Relaxed structures: Sc3CoCu2

Films of Sc3CoCu2 with (010) faces were cut to different thicknesses. Each has the bulk's composition, and bare surfaces. Indices refer to the conventional cell of the ordered crystal (Cmmm). On the cubic axes of the simpler crystal in which Co and Cu aren't told apart, (010) is of the type {110}. The in-plane lattice was held at the bulk's, and all atoms relaxed.

The (010) surface of Sc3CoCu2 (Cmmm), 6.7 Å film, spin-polarized, relaxed in PBEsol:
6
Lattice="3.1322 0 0 0 4.5214 0 0 0 17.4897" pbc="T T F"
Sc 0 0 6.623
Cu 1.566 2.261 6.668
Co 1.566 0 8.745
Sc 0 2.261 8.745
Cu 1.566 2.261 10.821
Sc 0 0 10.867

The (010) surface of Sc3CoCu2 (Cmmm), 13.4 Å film, spin-polarized, relaxed in PBEsol:
12
Lattice="3.1322 0 0 0 4.5214 0 0 0 24.2086" pbc="T T F"
Sc 0 0 6.603
Cu 1.566 2.261 6.713
Co 1.566 0 8.629
Sc 0 2.261 8.791
Sc 0 0 10.858
Cu 1.566 2.261 11.075
Cu 1.566 0 13.134
Sc 0 2.261 13.351
Sc 0 0 15.418
Co 1.566 2.261 15.58
Cu 1.566 0 17.496
Sc 0 2.261 17.605

The (010) surface of Sc3CoCu2 (Cmmm), 20.2 Å film, spin-polarized, relaxed in PBEsol:
18
Lattice="3.1322 0 0 0 4.5214 0 0 0 30.9275" pbc="T T F"
Sc 0 0 6.611
Cu 1.566 2.261 6.714
Co 1.566 0 8.639
Sc 0 2.261 8.792
Sc 0 0 10.876
Cu 1.566 2.261 11.051
Cu 1.566 0 13.196
Sc 0 2.261 13.337
Sc 0 0 15.464
Co 1.566 2.261 15.464
Sc 0 2.261 17.591
Cu 1.566 0 17.732
Cu 1.566 2.261 19.877
Sc 0 0 20.051
Sc 0 2.261 22.136
Co 1.566 0 22.288
Cu 1.566 2.261 24.214
Sc 0 0 24.316
